Crystal record: CoSi2Al6 (P-62m)

This crystal was derived from CoGa2Al6 (P-62m) by replacing Ga by Si.

Structure relaxed by r2SCAN in our DFT code. Relaxed separately: PBEsol (our DFT code) and the machine-learned potential SevenNet-0.

Computing times, on virtual CPUs of a shared AMD EPYC server
Method | k-points | One run
r2SCAN (our DFT code) | 5×5×9 | 23 s on 1 CPU
PBEsol (our DFT code) | 5×5×9 | 14 s on 1 CPU
SCAN (VASP) | 5×5×9 | not given
HSE06 (our DFT code) | 5×5×9 | 74 s on 2 CPUs
HISS (our DFT code) | 5×5×9 | 67 s on 2 CPUs
SevenNet-0 | n/a | under 1 s on 1 CPU
PBEsol+DMFT (w2dynamics) | 10×8×8 | not given
One run is the wall time to compute the 9-atom cell from scratch, at fixed geometry with those k-points, plus any analysis of its bands, orbitals and charges, which differs between methods. DMFT's k-points and times are for primitive cells, which can have fewer atoms, and one run covers its bands and all the iterations of its loop.

The properties listed below are for a state with no moment on Co. The resistivity is only the part that phonons cause in a perfect, ordered crystal, by the Boltzmann equation with harmonic phonons and no thermal expansion. In tests, half of 74 compounds measured 1.1 to 2 times r2SCAN's value, or 1.2 to 2.1 times PBEsol's, in part from their defects. A quarter measured more, carbides often several times as much, and a few about a third less than was computed. The mean over directions is the inverse of the mean conductivity, and is near a polycrystal's value.

Property | Method and value
Formation energy (eV/atom) | r2SCAN gives −0.109, PBEsol gives −0.189, SevenNet-0 gives −0.192
Volume per atom (Å³) | r2SCAN gives 15.13, PBEsol gives 15.10, SevenNet-0 gives 15.35
Resistivity from phonons at 300 K (mean over directions), in μΩ cm | r2SCAN gives 12.1, PBEsol gives 11.3
Bulk modulus (GPa) | PBEsol gives 106, SevenNet-0 gives 82

It has no band gap in r2SCAN. It has none in HSE06 or HISS either. Dynamical mean-field theory (PBEsol+DMFT in w2dynamics; U = 7.3 eV and J = 0.88 eV on Co d) describes the paramagnet at 600 K. Such results depend on U and J. The paramagnet is a Fermi liquid. It has a mass enhancement of 1.0 and no large unscreened d moment.

At 0 K, r2SCAN finds no imaginary vibration in a supercell of 144 atoms.

The crystal is hexagonal (P-62m). Its primitive cell in fractional coordinates:
a, b, c = 6.536, 6.536, 3.68 Å; α, β, γ = 90°, 90°, 120°
Al 0 0.626 0
Al 0.626 0 0
Al 0.374 0.374 0
Al 0 0.2443 0.5
Al 0.2443 0 0.5
Al 0.7557 0.7557 0.5
Co 0 0 0
Si 0.6667 0.3333 0.5
Si 0.3333 0.6667 0.5